Relaxed structures: RbAu4In6

In RbAu4In6, every In atom was replaced by Al, Ga, Cd or Tl. Each began in the structure of RbAu4In6, and the atoms and the lattice relaxed within its symmetry.

RbAu4Al6 (P-6m2), relaxed in PBEsol (VASP):
{"group": "P-6m2", "cell": {"a": 7.545, "c": 4.117}, "sites": [["Al", "3j", 0.5333, 0.0667, 0], ["Al", "3k", 0.2014, 0.4027, 0.5], ["Au", "1c", "1/3", "2/3", 0], ["Au", "3k", 0.4061, 0.203, 0.5], ["Rb", "1a", 0, 0, 0]]}

RbAu4Ga6 (P-6m2), relaxed in PBEsol (VASP):
{"group": "P-6m2", "cell": {"a": 7.621, "c": 4.188}, "sites": [["Au", "1c", "1/3", "2/3", 0], ["Au", "3k", 0.4092, 0.2046, 0.5], ["Ga", "3j", 0.5346, 0.0692, 0], ["Ga", "3k", 0.2003, 0.4007, 0.5], ["Rb", "1a", 0, 0, 0]]}

RbAu4Cd6 (P-6m2), relaxed in PBEsol (VASP):
{"group": "P-6m2", "cell": {"a": 7.853, "c": 4.565}, "sites": [["Au", "1c", "1/3", "2/3", 0], ["Au", "3k", 0.4179, 0.2089, 0.5], ["Cd", "3j", 0.5359, 0.0718, 0], ["Cd", "3k", 0.2011, 0.4022, 0.5], ["Rb", "1a", 0, 0, 0]]}

RbAu4Tl6 (P-6m2), relaxed in PBEsol (VASP):
{"group": "P-6m2", "cell": {"a": 8.251, "c": 4.751}, "sites": [["Au", "1c", "1/3", "2/3", 0], ["Au", "3k", 0.4277, 0.2138, 0.5], ["Rb", "1a", 0, 0, 0], ["Tl", "3j", 0.5337, 0.0674, 0], ["Tl", "3k", 0.1947, 0.3894, 0.5]]}

RbAu4Al6 (P-6m2), held on the lattice of RbAu4In6, relaxed in r2SCAN (VASP):
{"group": "P-6m2", "cell": {"a": 8.192, "c": 4.482}, "sites": [["Al", "3j", 0.5394, 0.0788, 0], ["Al", "3k", 0.2102, 0.4204, 0.5], ["Au", "1c", "1/3", "2/3", 0], ["Au", "3k", 0.4129, 0.2065, 0.5], ["Rb", "1a", 0, 0, 0]]}

RbAu4Al6 (P-6m2), held on the lattice of RbAu4In6, relaxed in PBEsol (VASP):
{"group": "P-6m2", "cell": {"a": 8.106, "c": 4.458}, "sites": [["Al", "3j", 0.5374, 0.0749, 0], ["Al", "3k", 0.2076, 0.4153, 0.5], ["Au", "1c", "1/3", "2/3", 0], ["Au", "3k", 0.4148, 0.2074, 0.5], ["Rb", "1a", 0, 0, 0]]}
